Relaxed structures: Zr4GaSnN2

One point defect at a time was put into Zr4GaSnN2: N vacancy; Sn vacancy. The perfect cell has 32 atoms. Its lattice was held, and the atoms relaxed.

Zr4GaSnN2 (P-6m2), relaxed in PBEsol:
{"group": "P-6m2", "cell": {"a": 3.25, "c": 14.249}, "sites": [["Ga", "1a", 0, 0, 0], ["N", "2i", "2/3", "1/3", 0.2423], ["Sn", "1d", "1/3", "2/3", 0.5], ["Zr", "2g", 0, 0, 0.3318], ["Zr", "2h", "1/3", "2/3", 0.1559]]}

A neutral N vacancy in Zr4GaSnN2 (P-6m2), 32-atom cell, relaxed in r2SCAN:
{"group": "P3m1", "cell": {"a": 6.563, "c": 14.317}, "sites": [["Ga", "1c", "2/3", "1/3", 0.9996], ["Ga", "3d", 0.1684, 0.3368, 0.0001], ["N", "1a", 0, 0, 0.7584], ["N", "3d", 0.5001, 0.0002, 0.2427], ["N", "3d", 0.5004, 0.0009, 0.7583], ["Sn", "1b", "1/3", "2/3", 0.4996], ["Sn", "3d", 0.3334, 0.1667, 0.4999], ["Zr", "1b", "1/3", "2/3", 0.1568], ["Zr", "1b", "1/3", "2/3", 0.8431], ["Zr", "1c", "2/3", "1/3", 0.3298], ["Zr", "1c", "2/3", "1/3", 0.6688], ["Zr", "3d", 0.1666, 0.3333, 0.6679], ["Zr", "3d", 0.1707, 0.3415, 0.3319], ["Zr", "3d", 0.3331, 0.1666, 0.8449], ["Zr", "3d", 0.3423, 0.1712, 0.1549]]}

A neutral N vacancy in Zr4GaSnN2 (P-6m2), 32-atom cell, relaxed in PBEsol:
{"group": "P3m1", "cell": {"a": 6.501, "c": 14.249}, "sites": [["Ga", "1c", "2/3", "1/3", 0.9996], ["Ga", "3d", 0.1677, 0.3353, 0.0001], ["N", "1a", 0, 0, 0.7577], ["N", "3d", 0.5, 0.0001, 0.2428], ["N", "3d", 0.5003, 0.0007, 0.7578], ["Sn", "1b", "1/3", "2/3", 0.4999], ["Sn", "3d", 0.3331, 0.1666, 0.4999], ["Zr", "1b", "1/3", "2/3", 0.1571], ["Zr", "1b", "1/3", "2/3", 0.8429], ["Zr", "1c", "2/3", "1/3", 0.3298], ["Zr", "1c", "2/3", "1/3", 0.6691], ["Zr", "3d", 0.1667, 0.3333, 0.6683], ["Zr", "3d", 0.1709, 0.3419, 0.3322], ["Zr", "3d", 0.3331, 0.1665, 0.8443], ["Zr", "3d", 0.342, 0.171, 0.1551]]}

A neutral Sn vacancy in Zr4GaSnN2 (P-6m2), 32-atom cell, relaxed in r2SCAN:
{"group": "P-6m2", "cell": {"a": 6.563, "c": 14.317}, "sites": [["Ga", "1c", "1/3", "2/3", 0], ["Ga", "3j", 0.3305, 0.1653, 0], ["N", "2i", "2/3", "1/3", 0.2468], ["N", "6n", 0.1677, 0.3354, 0.2427], ["Sn", "3k", 0.5019, 0.0038, 0.5], ["Zr", "2g", 0, 0, 0.1571], ["Zr", "2h", "1/3", "2/3", 0.3327], ["Zr", "6n", 0.3278, 0.1639, 0.3323], ["Zr", "6n", 0.5001, 0.0002, 0.1559]]}

A neutral Sn vacancy in Zr4GaSnN2 (P-6m2), 32-atom cell, relaxed in PBEsol:
{"group": "P-6m2", "cell": {"a": 6.501, "c": 14.249}, "sites": [["Ga", "1c", "1/3", "2/3", 0], ["Ga", "3j", 0.3299, 0.1649, 0], ["N", "2i", "2/3", "1/3", 0.2471], ["N", "6n", 0.1675, 0.3349, 0.2435], ["Sn", "3k", 0.5012, 0.0024, 0.5], ["Zr", "2g", 0, 0, 0.158], ["Zr", "2h", "1/3", "2/3", 0.3323], ["Zr", "6n", 0.3294, 0.1647, 0.3323], ["Zr", "6n", 0.5001, 0.0002, 0.1567]]}
